Ba2CuNiGe6 (Amm2)

Ba2CuNiGe6 was derived from BaCuGe3 (I4mm) by replacing 50% of the Cu by Ag in an ordered pattern, then replacing Ag by Ni.

Method
r2SCAN: meta-GGA DFT, gave the structure
PBEsol: plane-wave DFT, relaxed for itself
MACE-MPA-0: machine-learned potential, relaxed for itself

Computing times, on virtual CPUs of a shared AMD EPYC server
Method | k-points | One run
r2SCAN | 6×6×5 | 2.3 min on 1 CPU
PBEsol | 6×6×5 | 81 s on 1 CPU
r2SCAN (second run) | 6×6×5 | 1.9 min on 1 CPU
HSE06 | 6×6×5 | 2.6 min on 8 CPUs
MACE-MPA-0 | n/a | under 1 s on 1 CPU
One run is the wall time to compute the 10-atom cell from scratch, at fixed geometry with those k-points, plus any analysis of its bands, orbitals and charges, which differs between methods.

The properties listed below are for a state with no moment on Ni. The density of states is a broadened average over interpolated bands, and can be 20% or more from the value at the Fermi level itself.

Structure
data_Ba2CuNiGe6
_symmetry_space_group_name_H-M 'Amm2'
_symmetry_Int_Tables_number 38
_cell_length_a 6.404
_cell_length_b 6.374
_cell_length_c 10.164
_cell_angle_alpha 90
_cell_angle_beta 90
_cell_angle_gamma 90
loop_
_atom_site_label
_atom_site_fract_x
_atom_site_fract_y
_atom_site_fract_z
Ni1 0.5 0 0.1479
Cu1 0 0 0.6456
Ge1 0 0 0.3932
Ge2 0.5 0 0.9018
Ge3 0.2579 0.2421 0.2474
Ba1 0 0 0.9943
Ba2 0.5 0 0.5011

Properties
Property | r2SCAN | PBEsol | MACE-MPA-0
Formation energy (eV/atom) | −0.411 | −0.478 | −0.395
Volume per atom (Å³) | 20.74 | 20.06 | 21.48
Bulk modulus (GPa) | n/a | 75 | 59
Density of states at E_F (states/eV per atom) | 0.31 | 0.32 | n/a
Shear modulus (GPa) | n/a | 46 | 30
Debye temperature from elasticity (K) | n/a | 315 | 257
Highest phonon at Γ (cm⁻¹) | 212 | 221 | 193

It has no band gap in r2SCAN, and the states at the Fermi level are mainly Ge p. It has none in HSE06 either.

Stability
At 0 K, r2SCAN finds no imaginary vibration at the zone centre.